Relaxed structures: KNaCu2Se2

Biaxial strain was applied to KNaCu2Se2 in the (0001) plane. Positive strain is tensile. Indices refer to the conventional cell of the ordered crystal (P-3m1). The atoms and the rest of the lattice relaxed, so that the only stress is the imposed one.

KNaCu2Se2 (P-3m1), relaxed in PBEsol+D3(BJ) (GPAW):
{"group": "P-3m1", "cell": {"a": 4.07, "c": 8.383}, "sites": [["Cu", "2d", "1/3", "2/3", 0.7202], ["K", "1a", 0, 0, 0], ["Na", "1b", 0, 0, 0.5], ["Se", "2d", "1/3", "2/3", 0.2711]]}

KNaCu2Se2 (P-3m1), relaxed in LDA (SIESTA):
{"group": "P-3m1", "cell": {"a": 4.103, "c": 8.463}, "sites": [["Cu", "2d", "1/3", "2/3", 0.7204], ["K", "1a", 0, 0, 0], ["Na", "1b", 0, 0, 0.5], ["Se", "2d", "1/3", "2/3", 0.2695]]}

KNaCu2Se2 (P-3m1), -1% biaxial strain in the (0001) plane, relaxed in HSE06 (our DFT code):
{"group": "P-3m1", "cell": {"a": 4.128, "c": 8.983}, "sites": [["Cu", "2d", "1/3", "2/3", 0.7228], ["K", "1a", 0, 0, 0], ["Na", "1b", 0, 0, 0.5], ["Se", "2d", "1/3", "2/3", 0.2708]]}

KNaCu2Se2 (P-3m1), -1% biaxial strain in the (0001) plane, relaxed in PBEsol (our DFT code):
{"group": "P-3m1", "cell": {"a": 4.052, "c": 8.982}, "sites": [["Cu", "2d", "1/3", "2/3", 0.7254], ["K", "1a", 0, 0, 0], ["Na", "1b", 0, 0, 0.5], ["Se", "2d", "1/3", "2/3", 0.2691]]}

KNaCu2Se2 (P-3m1), -1% biaxial strain in the (0001) plane, relaxed in r2SCAN (our DFT code):
{"group": "P-3m1", "cell": {"a": 4.087, "c": 8.968}, "sites": [["Cu", "2d", "1/3", "2/3", 0.7242], ["K", "1a", 0, 0, 0], ["Na", "1b", 0, 0, 0.5], ["Se", "2d", "1/3", "2/3", 0.2709]]}

KNaCu2Se2 (P-3m1), -1% biaxial strain in the (0001) plane, relaxed in LDA (SIESTA):
{"group": "P-3m1", "cell": {"a": 4.063, "c": 8.54}, "sites": [["Cu", "2d", "1/3", "2/3", 0.7218], ["K", "1a", 0, 0, 0], ["Na", "1b", 0, 0, 0.5], ["Se", "2d", "1/3", "2/3", 0.2687]]}

KNaCu2Se2 (P-3m1), -2% biaxial strain in the (0001) plane, relaxed in HSE06 (our DFT code):
{"group": "P-3m1", "cell": {"a": 4.086, "c": 9.043}, "sites": [["Cu", "2d", "1/3", "2/3", 0.7233], ["K", "1a", 0, 0, 0], ["Na", "1b", 0, 0, 0.5], ["Se", "2d", "1/3", "2/3", 0.2704]]}

KNaCu2Se2 (P-3m1), -2% biaxial strain in the (0001) plane, relaxed in PBEsol (our DFT code):
{"group": "P-3m1", "cell": {"a": 4.011, "c": 9.046}, "sites": [["Cu", "2d", "1/3", "2/3", 0.7258], ["K", "1a", 0, 0, 0], ["Na", "1b", 0, 0, 0.5], ["Se", "2d", "1/3", "2/3", 0.2686]]}

KNaCu2Se2 (P-3m1), -2% biaxial strain in the (0001) plane, relaxed in r2SCAN (our DFT code):
{"group": "P-3m1", "cell": {"a": 4.046, "c": 9.032}, "sites": [["Cu", "2d", "1/3", "2/3", 0.7247], ["K", "1a", 0, 0, 0], ["Na", "1b", 0, 0, 0.5], ["Se", "2d", "1/3", "2/3", 0.2705]]}

KNaCu2Se2 (P-3m1), -2% biaxial strain in the (0001) plane, relaxed in LDA (SIESTA):
{"group": "P-3m1", "cell": {"a": 4.022, "c": 8.611}, "sites": [["Cu", "2d", "1/3", "2/3", 0.7224], ["K", "1a", 0, 0, 0], ["Na", "1b", 0, 0, 0.5], ["Se", "2d", "1/3", "2/3", 0.268]]}

KNaCu2Se2 (P-3m1), -3% biaxial strain in the (0001) plane, relaxed in HSE06 (our DFT code):
{"group": "P-3m1", "cell": {"a": 4.044, "c": 9.102}, "sites": [["Cu", "2d", "1/3", "2/3", 0.7237], ["K", "1a", 0, 0, 0], ["Na", "1b", 0, 0, 0.5], ["Se", "2d", "1/3", "2/3", 0.2699]]}

KNaCu2Se2 (P-3m1), -3% biaxial strain in the (0001) plane, relaxed in PBEsol (our DFT code):
{"group": "P-3m1", "cell": {"a": 3.97, "c": 9.108}, "sites": [["Cu", "2d", "1/3", "2/3", 0.7262], ["K", "1a", 0, 0, 0], ["Na", "1b", 0, 0, 0.5], ["Se", "2d", "1/3", "2/3", 0.2681]]}

KNaCu2Se2 (P-3m1), -3% biaxial strain in the (0001) plane, relaxed in r2SCAN (our DFT code):
{"group": "C2/m", "cell": {"a": 6.936, "b": 4.005, "c": 9.093, "beta": 90.01}, "sites": [["Cu", "4i", 0.1667, 0.5, 0.2748], ["K", "2a", 0, 0, 0], ["Na", "2c", 0, 0, 0.5], ["Se", "4i", 0.1667, 0.5, 0.7299]]}

KNaCu2Se2 (P-3m1), -3% biaxial strain in the (0001) plane, relaxed in PBEsol+D3(BJ) (GPAW):
{"group": "P-3m1", "cell": {"a": 3.948, "c": 8.621}, "sites": [["Cu", "2d", "1/3", "2/3", 0.7224], ["K", "1a", 0, 0, 0], ["Na", "1b", 0, 0, 0.5], ["Se", "2d", "1/3", "2/3", 0.2692]]}

KNaCu2Se2 (P-3m1), -3% biaxial strain in the (0001) plane, relaxed in LDA (SIESTA):
{"group": "P-3m1", "cell": {"a": 3.981, "c": 8.682}, "sites": [["Cu", "2d", "1/3", "2/3", 0.7227], ["K", "1a", 0, 0, 0], ["Na", "1b", 0, 0, 0.5], ["Se", "2d", "1/3", "2/3", 0.2672]]}

KNaCu2Se2 (P-3m1), -3% biaxial strain in the (0001) plane, other dimensions held, relaxed in HSE06 (our DFT code):
{"group": "P-3m1", "cell": {"a": 4.044, "c": 8.921}, "sites": [["Cu", "2d", "1/3", "2/3", 0.7226], ["K", "1a", 0, 0, 0], ["Na", "1b", 0, 0, 0.5], ["Se", "2d", "1/3", "2/3", 0.2704]]}

KNaCu2Se2 (P-3m1), -3% biaxial strain in the (0001) plane, other dimensions held, relaxed in PBEsol (our DFT code):
{"group": "C2/m", "cell": {"a": 6.877, "b": 3.97, "c": 8.916, "beta": 90.01}, "sites": [["Cu", "4i", 0.1667, 0.5, 0.7251], ["K", "2a", 0, 0, 0], ["Na", "2c", 0, 0, 0.5], ["Se", "4i", 0.1667, 0.5, 0.2687]]}

KNaCu2Se2 (P-3m1), -3% biaxial strain in the (0001) plane, other dimensions held, relaxed in r2SCAN (our DFT code):
{"group": "P-3m1", "cell": {"a": 4.005, "c": 8.904}, "sites": [["Cu", "2d", "1/3", "2/3", 0.7241], ["K", "1a", 0, 0, 0], ["Na", "1b", 0, 0, 0.5], ["Se", "2d", "1/3", "2/3", 0.2706]]}

KNaCu2Se2 (P-3m1), -3% biaxial strain in the (0001) plane, other dimensions held, relaxed in LDA (SIESTA):
{"group": "P-3m1", "cell": {"a": 3.981, "c": 8.46}, "sites": [["Cu", "2d", "1/3", "2/3", 0.7204], ["K", "1a", 0, 0, 0], ["Na", "1b", 0, 0, 0.5], ["Se", "2d", "1/3", "2/3", 0.2681]]}
